Relaxed structures: RbPbI2Br

The crystal structure of RbPbI2Br at 1.5 GPa was changed from Pmmm to P4/mmm or P21/m. The composition was held, and the atoms and the lattice relaxed at 1.5 GPa within each structure's symmetry.

RbPbI2Br (P4/mmm), at 1.5 GPa, relaxed in r2SCAN (VASP):
{"group": "P4/mmm", "cell": {"a": 6.203, "c": 5.756}, "sites": [["Br", "1b", 0, 0, 0.5], ["I", "2f", 0, 0.5, 0], ["Pb", "1a", 0, 0, 0], ["Rb", "1d", 0.5, 0.5, 0.5]]}

RbPbI2Br (P4/mmm), at 1.5 GPa, relaxed in PBEsol (Quantum ESPRESSO):
{"group": "P4/mmm", "cell": {"a": 6.124, "c": 5.692}, "sites": [["Br", "1b", 0, 0, 0.5], ["I", "2f", 0, 0.5, 0], ["Pb", "1a", 0, 0, 0], ["Rb", "1d", 0.5, 0.5, 0.5]]}
